Relaxed structures: TaMoReSe6

Shear strain was applied to TaMoReSe6 between [001] and [010]. The strain is the decrease of the right angle between them, in hundredths of a radian. Indices refer to the conventional cell of the ordered crystal (Cm). Only the atoms relaxed in the strained cells.

TaMoReSe6 (Cm), relaxed in r2SCAN+D3(BJ) (VASP):
{"group": "Cm", "cell": {"a": 13.173, "b": 3.326, "c": 10.044, "beta": 121.88}, "sites": [["Mo", "2a", 0.0543, 0.5, 0.1094], ["Re", "2a", 0.3901, 0.5, 0.7792], ["Se", "2a", 0.0549, 0.5, 0.8599], ["Se", "2a", 0.1668, 0.5, 0.5901], ["Se", "2a", 0.2235, 0, 0.1895], ["Se", "2a", 0.3329, 0, 0.9152], ["Se", "2a", 0.3952, 0.5, 0.5314], ["Se", "2a", 0.4953, 0.5, 0.2491], ["Ta", "2a", 0.2218, 0, 0.4426]]}

TaMoReSe6 (Cm), relaxed in rev-vdW-DF2 (Quantum ESPRESSO):
{"group": "Cm", "cell": {"a": 13.218, "b": 3.326, "c": 10.056, "beta": 122.02}, "sites": [["Mo", "2a", 0.4458, 0, 0.8906], ["Re", "2a", 0.1101, 0, 0.2214], ["Se", "2a", 0.0054, 0, 0.7507], ["Se", "2a", 0.1039, 0, 0.469], ["Se", "2a", 0.1679, 0.5, 0.0847], ["Se", "2a", 0.2759, 0.5, 0.8107], ["Se", "2a", 0.3342, 0, 0.4096], ["Se", "2a", 0.4443, 0, 0.1403], ["Ta", "2a", 0.2778, 0.5, 0.5566]]}

TaMoReSe6 (Cm), +0.75% shear strain between [001] and [010], relaxed in r2SCAN+D3(BJ) (VASP):
9
Lattice="-0.0125 -3.3257 0 -3.4709 1.6498 -5.5924 6.5723 1.6875 -5.5914" pbc="T T T"
Ta 0.186 -0.003 -8.703
Se 2.739 0.003 -8.684
Re -2.016 1.655 -6.822
Se 0.507 1.656 -6.764
Se 4.038 1.686 -5.644
Se -1.688 -0.011 -4.978
Mo 5.845 0.021 -4.984
Se 1.799 0.014 -3.727
Se -0.316 -1.654 -1.869

TaMoReSe6 (Cm), +0.75% shear strain between [001] and [010], relaxed in rev-vdW-DF2 (Quantum ESPRESSO):
9
Lattice="-0.0125 -3.3258 0 -3.4876 1.6499 -5.6132 6.5695 1.6875 -5.5906" pbc="T T T"
Ta 0.162 -0.003 -8.72
Se 2.731 0.003 -8.693
Re -2.031 1.655 -6.844
Se 0.503 1.656 -6.769
Se 4.025 1.687 -5.656
Se -1.693 -0.012 -4.985
Mo 5.842 0.021 -4.985
Se 1.785 0.014 -3.742
Se -0.328 -1.654 -1.883

TaMoReSe6 (Cm), +1.5% shear strain between [001] and [010], relaxed in r2SCAN+D3(BJ) (VASP):
9
Lattice="-0.025 -3.3257 0 -3.4646 1.6368 -5.5924 6.5786 1.7121 -5.5914" pbc="T T T"
Ta 0.185 -0.006 -8.703
Se 2.739 0.007 -8.684
Re -2.01 1.648 -6.822
Se 0.513 1.649 -6.764
Se 4.019 -1.616 -5.644
Se -1.688 -0.023 -4.979
Mo 5.845 0.042 -4.985
Se 1.799 0.027 -3.727
Se -0.322 -1.645 -1.869

TaMoReSe6 (Cm), +1.5% shear strain between [001] and [010], relaxed in rev-vdW-DF2 (Quantum ESPRESSO):
9
Lattice="-0.025 -3.3258 -0.0001 -3.4814 1.6369 -5.6132 6.5757 1.7121 -5.5906" pbc="T T T"
Ta 0.162 -0.006 -8.72
Se 2.731 0.007 -8.694
Re -2.024 1.648 -6.844
Se 0.509 1.648 -6.769
Se 4.032 1.711 -5.656
Se -1.693 -0.023 -4.985
Mo 5.843 0.042 -4.985
Se 1.784 0.027 -3.742
Se -0.334 -1.645 -1.883

TaMoReSe6 (Cm), +2.25% shear strain between [001] and [010], relaxed in r2SCAN+D3(BJ) (VASP):
9
Lattice="-0.0374 -3.3257 0 -3.4584 1.6238 -5.5924 6.5848 1.7367 -5.5914" pbc="T T T"
Ta 0.185 -0.009 -8.703
Se 2.739 0.01 -8.684
Re -2.004 1.641 -6.822
Se 0.52 1.641 -6.764
Se 4.013 -1.592 -5.644
Se -1.688 -0.034 -4.979
Mo 5.845 0.062 -4.985
Se 1.799 0.04 -3.727
Se -0.329 -1.636 -1.869

TaMoReSe6 (Cm), +2.25% shear strain between [001] and [010], relaxed in rev-vdW-DF2 (Quantum ESPRESSO):
9
Lattice="-0.0375 -3.3258 -0.0001 -3.4751 1.6238 -5.6132 6.582 1.7367 -5.5906" pbc="T T T"
Ta 0.162 -0.009 -8.72
Se 2.731 0.01 -8.694
Re -2.018 1.64 -6.844
Se 0.515 1.641 -6.77
Se 4 -1.591 -5.656
Se -1.693 -0.034 -4.985
Mo 5.843 0.062 -4.985
Se 1.784 0.04 -3.742
Se -0.341 -1.636 -1.883
